Relaxed structures: La5RuSn2

Films of La5RuSn2 with (010) faces were cut to different thicknesses. Each has the bulk's composition, and bare surfaces. Indices refer to the conventional cell of the ordered crystal (Pbam). The in-plane lattice was held at the bulk's, and all atoms relaxed.

La5RuSn2 (Pbam), relaxed in PBEsol:
{"group": "Pbam", "cell": {"a": 8.132, "b": 12.485, "c": 4.762}, "sites": [["La", "2a", 0, 0, 0], ["La", "4g", 0.1272, 0.3009, 0], ["La", "4h", 0.1912, 0.5654, 0.5], ["Ru", "2c", 0, 0.5, 0], ["Sn", "4h", 0.0847, 0.8294, 0.5]]}

The (010) surface of La5RuSn2 (Pbam), 6.2 Å film, relaxed in r2SCAN:
8
Lattice="4.8305 0 0 0 8.369 0 0 0 17.9702" pbc="T T F"
La 0 7.16 6.636
Sn 2.415 5.016 6.887
La 2.415 1.681 8.272
Ru 0 0 8.985
La 0 4.184 8.985
La 2.415 6.688 9.698
Sn 2.415 3.353 11.083
La 0 1.209 11.334

The (010) surface of La5RuSn2 (Pbam), 6.2 Å film, relaxed in PBEsol:
8
Lattice="4.7625 0 0 0 8.1316 0 0 0 17.9702" pbc="T T F"
La 0 6.976 6.622
Sn 2.381 4.844 6.882
La 2.381 1.644 8.3
Ru 0 0 8.985
La 0 4.066 8.985
La 2.381 6.488 9.67
Sn 2.381 3.288 11.089
La 0 1.156 11.348

The (010) surface of La5RuSn2 (Pbam), 12.5 Å film, relaxed in r2SCAN:
16
Lattice="4.8305 0 0 0 8.369 0 0 0 24.212" pbc="T T F"
La 0 7.196 6.598
Sn 2.415 5.026 6.863
La 2.415 1.687 8.248
La 0 4.006 8.771
Ru 0 0.089 8.851
La 2.415 6.761 9.738
Sn 2.415 3.475 11.104
La 0 1.052 11.434
La 0 5.237 12.778
Sn 2.415 7.659 13.108
La 2.415 2.576 14.474
Ru 0 4.273 15.361
La 0 8.19 15.441
La 2.415 5.872 15.964
Sn 2.415 0.841 17.349
La 0 3.012 17.614

The (010) surface of La5RuSn2 (Pbam), 12.5 Å film, relaxed in PBEsol:
16
Lattice="4.7625 0 0 0 8.1316 0 0 0 24.212" pbc="T T F"
La 0 6.999 6.621
Sn 2.381 4.844 6.905
La 2.381 1.651 8.285
La 0 3.9 8.845
Ru 0 0.072 8.894
La 2.381 6.574 9.739
Sn 2.381 3.381 11.127
La 0 1.039 11.472
La 0 5.105 12.74
Sn 2.381 7.447 13.085
La 2.381 2.508 14.473
Ru 0 4.138 15.318
La 0 7.966 15.367
La 2.381 5.717 15.927
Sn 2.381 0.779 17.307
La 0 2.933 17.591

The (010) surface of La5RuSn2 (Pbam), 18.7 Å film, relaxed in r2SCAN:
24
Lattice="4.8305 0 0 0 8.369 0 0 0 30.4537" pbc="T T F"
La 0 7.239 6.555
Sn 2.415 5.073 6.833
La 2.415 1.726 8.198
La 0 4.045 8.741
Ru 0 0.144 8.805
La 2.415 6.805 9.703
Sn 2.415 3.519 11.058
La 0 1.093 11.393
La 0 5.236 12.749
Sn 2.415 7.669 13.061
La 2.415 2.578 14.4
La 0 0 15.227
Ru 0 4.184 15.227
La 2.415 5.791 16.054
Sn 2.415 0.7 17.393
La 0 3.133 17.704
La 0 7.276 19.061
Sn 2.415 4.85 19.396
La 2.415 1.564 20.751
Ru 0 8.225 21.649
La 0 4.324 21.713
La 2.415 6.643 22.256
Sn 2.415 3.296 23.621
La 0 1.13 23.899

The (010) surface of La5RuSn2 (Pbam), 18.7 Å film, relaxed in PBEsol:
24
Lattice="4.7625 0 0 0 8.1316 0 0 0 30.4537" pbc="T T F"
La 0 7.04 6.619
Sn 2.381 4.894 6.914
La 2.381 1.689 8.268
Ru 0 0.127 8.889
La 0 3.939 8.857
La 2.381 6.616 9.744
Sn 2.381 3.421 11.114
La 0 1.073 11.476
La 0 5.109 12.743
Sn 2.381 7.453 13.083
La 2.381 2.513 14.424
La 0 0 15.227
Ru 0 4.066 15.227
La 2.381 5.619 16.03
Sn 2.381 0.679 17.371
La 0 3.022 17.711
La 0 7.059 18.977
Sn 2.381 4.711 19.34
La 2.381 1.515 20.71
La 0 4.192 21.596
Ru 0 8.005 21.565
La 2.381 6.442 22.186
Sn 2.381 3.238 23.54
La 0 1.091 23.835
